Relaxed structures: Cr3FeO6

One point defect at a time was put into Cr3FeO6: Fe interstitial; Li interstitial. The perfect cell has 40 atoms. Its lattice was held, and the atoms relaxed.

A neutral Fe interstitial in Cr3FeO6 (R3), 40-atom cell, spin-polarized, relaxed in PBE (VASP):
41
Lattice="0 5.7325 4.6203 -4.9644 2.8662 -4.6203 -4.9644 -2.8662 4.6203" pbc="T T T"
Cr -4.96 2.894 -2.417
O -6.539 2.918 -1.157
O -4.217 4.41 -1.246
O -4.169 1.592 -1.147
Cr -7.463 1.485 -0.199
Cr -2.49 1.526 -0.201
Cr -4.964 5.803 0.041
Fe -4.974 2.919 0.307
O -3.293 0.237 1.142
O -5.944 1.434 1.141
O -8.278 0.203 1.163
O -0.913 1.479 1.213
O -8.21 2.873 1.213
O -3.193 2.873 1.162
O -5.755 4.485 1.228
O -3.428 5.777 1.228
O -5.711 7.146 1.228
Cr -4.964 0.07 2.063
Cr -7.412 4.396 2.204
Cr -2.521 4.385 2.203
Cr -7.416 1.503 2.455
Cr -2.498 1.477 2.455
Cr -4.965 5.803 2.548
O -4.117 -1.295 3.375
O -6.568 0.018 3.377
O -4.207 1.486 3.377
O -1.58 2.985 3.375
O -9.097 4.28 3.374
O -6.642 3.015 3.462
O -4.043 4.353 3.472
O -6.681 5.731 3.474
O -1.711 5.742 3.462
Cr -4.939 2.932 4.418
Fe -4.964 0.065 4.558
Fe -7.426 4.369 4.927
Fe -2.495 4.387 4.928
O -5.77 1.588 5.832
O -3.423 2.866 5.782
O -5.656 4.272 5.761
Fe -4.965 0.07 6.841
Cr -4.98 2.962 7.074

A neutral Li interstitial in Cr3FeO6 (R3), 40-atom cell, spin-polarized, relaxed in PBE (VASP):
{"group": "R3", "cell": {"a": 9.929, "c": 13.861}, "sites": [["Cr", "3a", 0, 0, 0.169], ["Cr", "3a", 0, 0, 0.6468], ["Cr", "3a", 0, 0, 0.8327], ["Cr", "9b", 0.0004, 0.5013, 0.6536], ["Cr", "9b", 0.0028, 0.5017, 0.8451], ["Cr", "9b", 0.1675, 0.3361, 0.4887], ["Fe", "3a", 0, 0, 0.3613], ["Fe", "9b", 0.0028, 0.5015, 0.3524], ["Li", "3a", 0, 0, 0.9997], ["O", "9b", 0.0103, 0.1759, 0.5789], ["O", "9b", 0.011, 0.6737, 0.5803], ["O", "9b", 0.0134, 0.844, 0.0843], ["O", "9b", 0.0149, 0.3374, 0.0838], ["O", "9b", 0.1575, 0.6764, 0.0844], ["O", "9b", 0.1598, 0.1497, 0.7447], ["O", "9b", 0.16, 0.0016, 0.2523], ["O", "9b", 0.1687, 0.0047, 0.9136]]}
